SnPt3S4Se2Te2 (Cm)

SnPt3S4Se2Te2 was derived from Pt2S2SeTe (Pm; itself made from PtSSe by substitution) by replacing 25% of the Pt by Sn in an ordered pattern.

Our DFT code relaxed the cell in r2SCAN+D3(BJ), with our DFT code's soft PAW datasets, plane waves to 500 eV, Gaussian smearing of 0.1 eV. That geometry also served for the hybrid HSE06+D3(BJ) (VASP). A copy was also relaxed with rVV10 (our DFT code).

Computing times, on virtual CPUs of a shared AMD EPYC server
Method | k-points | One run
r2SCAN+D3(BJ) (our DFT code) | 6×6×6 | 1.8 min on 2 CPUs
rVV10 (our DFT code) | 6×6×6 | 3.1 min on 1 CPU
HSE06+D3(BJ) (VASP) | 3×3×3 | not given
One run is the wall time to compute the 12-atom cell from scratch, at fixed geometry with those k-points, plus any analysis of its bands, orbitals and charges, which differs between methods.

Spin-orbit coupling is left out of the properties listed below, though the crystal holds Pt and Te. The formation energy's elemental references include the S8 molecule.

The crystal is monoclinic (Cm). Its primitive cell in extended XYZ format, in Å:
12
Lattice="-3.7416 -5.5834 -0.0153 -3.7416 5.5834 0.0153 -3.7416 -0.0348 -6.4467" pbc="T T T"
S -1.998 -1.309 -0.994
S -5.485 -1.309 -0.994
S -7.483 -1.379 -4.394
S -3.742 -1.332 -4.311
Se -5.496 1.302 -3.291
Se -5.729 -4.282 -3.306
Te -7.483 -4.109 -6.348
Te -3.742 1.432 0
Sn -7.483 -0.156 -2.192
Pt -3.742 -0.071 -2.169
Pt -9.356 -0.082 -5.355
Pt -5.61 -0.082 -5.355

Method | Band gap (eV) | Formation energy (eV/atom) | Volume per atom (Å³) | Bulk modulus (GPa)
r2SCAN+D3(BJ) | 0.14 | −0.438 | 22.45 | n/a
HSE06+D3(BJ) | 0.47 | n/a | n/a | n/a
rVV10 | 0.00 | −0.371 | 22.78 | 47

At 0 K, r2SCAN+D3(BJ) finds no imaginary vibration at the zone centre. Its r2SCAN+D3(BJ) energy of mixing from Pt2S2SeTe and Sn2S2SeTe in the Pm structure is −11 meV/atom.